MgCd5SSe2Te3 (Cm)

This crystal was modelled from Cd6SSe2Te3 (Cm; itself made from CdSe by substitution) by replacing 16.7% of the Cd by Mg in an ordered pattern.

PBE: plane-wave DFT (VASP), gave the structure
HSE06@PBE: hybrid DFT (GPAW), at the PBE geometry
PET-OMAD-S: machine-learned potential, relaxed for itself

Computing times, on virtual CPUs of a shared server
Method | k-points | One run
PBE (VASP) | 6×6×3 | not given
HSE06@PBE (GPAW) | 3×3×2 | 6.6 min on 4 CPUs
PET-OMAD-S | n/a | under 1 s on 1 CPU
One run is the wall time to compute the 12-atom cell from scratch, at fixed geometry with those k-points, plus any analysis of its bands, orbitals and charges, which differs between methods.

Spin-orbit coupling is left out of the properties listed below, though the crystal holds Te. The formation energy's elemental references include the S8 molecule.

data_MgCd5SSe2Te3
_symmetry_space_group_name_H-M 'Cm'
_symmetry_Int_Tables_number 8
_cell_length_a 16.588
_cell_length_b 4.497
_cell_length_c 10.65
_cell_angle_alpha 90
_cell_angle_beta 105.64
_cell_angle_gamma 90
loop_
_atom_site_label
_atom_site_fract_x
_atom_site_fract_y
_atom_site_fract_z
S1 0.5726 0 0.7554
Se1 0.9037 0 0.4367
Se2 0.181 0 0.4961
Mg1 0.7082 0 0.9262
Cd1 0.456 0 0.8772
Cd2 0.3878 0 0.2878
Cd3 0.1157 0 0.2386
Cd4 0.0553 0 0.6169
Cd5 0.7757 0 0.5491
Te1 0.8484 0 0.8202
Te2 0.2331 0 0.0888
Te3 0.5142 0 0.1554

Property | Method and value
Band gap (eV) | PBE gives 0.53, HSE06@PBE gives 1.21
Formation energy (eV/atom) | PBE gives −0.601, PET-OMAD-S gives −0.548
Volume per atom (Å³) | PBE gives 31.88, PET-OMAD-S gives 30.22
Bulk modulus (GPa) | PET-OMAD-S gives 45
Harmonic-mean electron mass (m_e) | PBE gives 0.082

In PBE the gap is direct; the valence edge is mainly Te p.

At 0 K, PET-OMAD-S finds no imaginary vibration in a supercell of 24 atoms. Its PBE energy of mixing from Cd6SSe2Te3 and Mg6SSe2Te3 in the Cm structure is +7 meV/atom.